Relaxed structures: CaLa2In9

One point defect at a time was put into CaLa2In9: In vacancy (site 3 of 4); In vacancy (site 4 of 4). The perfect cell has 24 atoms. Its lattice was held, and the atoms relaxed.

CaLa2In9 (P4/mmm), relaxed in r2SCAN+SOC:
{"group": "P4/mmm", "cell": {"a": 4.737, "c": 14.278}, "sites": [["Ca", "1a", 0, 0, 0], ["In", "1c", 0.5, 0.5, 0], ["In", "2e", 0, 0.5, 0.5], ["In", "2h", 0.5, 0.5, 0.3354], ["In", "4i", 0, 0.5, 0.1611], ["La", "2g", 0, 0, 0.3309]]}

A neutral In vacancy (site 3 of 4) in CaLa2In9 (P4/mmm), 24-atom cell, relaxed in r2SCAN:
{"group": "I4mm", "cell": {"a": 6.701, "c": 28.578}, "sites": [["Ca", "4b", 0, 0.5, 0.4995], ["In", "2a", 0, 0, 0.3344], ["In", "2a", 0, 0, 0.504], ["In", "2a", 0, 0, 0.6705], ["In", "2a", 0, 0, 0.8248], ["In", "2a", 0, 0, 0.9991], ["In", "8c", 0.2405, 0.2405, 0.2499], ["In", "8c", 0.2434, 0.2434, 0.0804], ["In", "8c", 0.2497, 0.2497, 0.9195], ["La", "4b", 0, 0.5, 0.1652], ["La", "4b", 0, 0.5, 0.3356]]}

A neutral In vacancy (site 3 of 4) in CaLa2In9 (P4/mmm), 24-atom cell, relaxed in PBEsol:
{"group": "I4mm", "cell": {"a": 6.62, "c": 28.213}, "sites": [["Ca", "4b", 0, 0.5, 0.4996], ["In", "2a", 0, 0, 0.3338], ["In", "2a", 0, 0, 0.5032], ["In", "2a", 0, 0, 0.6694], ["In", "2a", 0, 0, 0.827], ["In", "2a", 0, 0, 0.9992], ["In", "8c", 0.2427, 0.2427, 0.2498], ["In", "8c", 0.2446, 0.2446, 0.0811], ["In", "8c", 0.2497, 0.2497, 0.919], ["La", "4b", 0, 0.5, 0.1653], ["La", "4b", 0, 0.5, 0.3353]]}

A neutral In vacancy (site 3 of 4) in CaLa2In9 (P4/mmm), 24-atom cell, relaxed in r2SCAN+SOC:
{"group": "I4mm", "cell": {"a": 6.699, "c": 28.555}, "sites": [["Ca", "4b", 0, 0.5, 0.4995], ["In", "2a", 0, 0, 0.3344], ["In", "2a", 0, 0, 0.5039], ["In", "2a", 0, 0, 0.6705], ["In", "2a", 0, 0, 0.8248], ["In", "2a", 0, 0, 0.9991], ["In", "8c", 0.2404, 0.2404, 0.2499], ["In", "8c", 0.2435, 0.2435, 0.0804], ["In", "8c", 0.2496, 0.2496, 0.9195], ["La", "4b", 0, 0.5, 0.1652], ["La", "4b", 0, 0.5, 0.3356]]}

A neutral In vacancy (site 4 of 4) in CaLa2In9 (P4/mmm), 24-atom cell, relaxed in r2SCAN:
23
Lattice="-4.7386 4.7386 0 -4.7386 -4.7386 0 4.7386 0 14.2889" pbc="T T T"
Ca -4.739 -4.691 0.04
In -2.376 -2.369 0.033
Ca -4.739 -0.047 0.04
In -2.363 2.369 0.033
In -7.108 0 2.306
In -2.369 0 2.306
In -4.739 2.369 2.305
In -2.379 -2.369 4.747
La -4.739 -0.008 4.71
La 0 0.008 4.71
In -2.36 2.369 4.747
In -4.739 -2.369 7.122
In -7.108 0 7.114
In -2.369 0 7.114
In -4.739 2.369 7.103
In -2.368 -2.369 9.495
In -2.371 2.369 9.495
La -4.739 -0.001 9.55
La 0 0.001 9.55
In 0 -2.369 12.022
In -2.369 0 11.994
In 2.369 0 11.994
In 0 2.369 12.041

A neutral In vacancy (site 4 of 4) in CaLa2In9 (P4/mmm), 24-atom cell, relaxed in PBEsol:
23
Lattice="-4.6811 4.6811 0 -4.6811 -4.6811 0 4.6811 0 14.1063" pbc="T T T"
Ca -4.681 -4.632 0.042
In -2.345 -2.341 0.034
Ca -4.681 -0.049 0.042
In -2.336 2.341 0.034
In -7.022 0 2.29
In -2.341 0 2.29
In -4.681 2.341 2.29
In -2.348 -2.341 4.682
La -4.681 -0.011 4.653
La 0 0.011 4.653
In -2.333 2.341 4.682
In -4.681 -2.341 7.032
In -7.022 0 7.025
In -2.341 0 7.025
In -4.681 2.341 7.014
In -2.339 -2.341 9.38
La -4.681 -0.001 9.425
La 0 0.001 9.425
In -2.342 2.341 9.38
In 0 -2.341 11.849
In -2.341 0 11.831
In 2.341 0 11.831
In 0 2.341 11.87

A neutral In vacancy (site 4 of 4) in CaLa2In9 (P4/mmm), 24-atom cell, relaxed in r2SCAN+SOC:
23
Lattice="-4.7367 4.7367 0 -4.7367 -4.7367 0 4.7367 0 14.2777" pbc="T T T"
Ca -4.737 -4.688 0.041
In -2.372 -2.368 0.033
Ca -4.737 -0.049 0.041
In -2.365 2.368 0.033
In -7.105 0 2.303
In -2.368 0 2.303
In -4.737 2.368 2.303
In -2.377 -2.368 4.743
La -4.737 -0.008 4.706
La 0 0.008 4.706
In -2.359 2.368 4.743
In -4.737 -2.368 7.117
In -7.105 0 7.109
In -2.368 0 7.109
In -4.737 2.368 7.098
In -2.367 -2.368 9.487
La -4.737 -0.001 9.544
La 0 0.001 9.544
In -2.37 2.368 9.487
In 0 -2.368 12.011
In -2.368 0 11.986
In 2.368 0 11.986
In 0 2.368 12.032
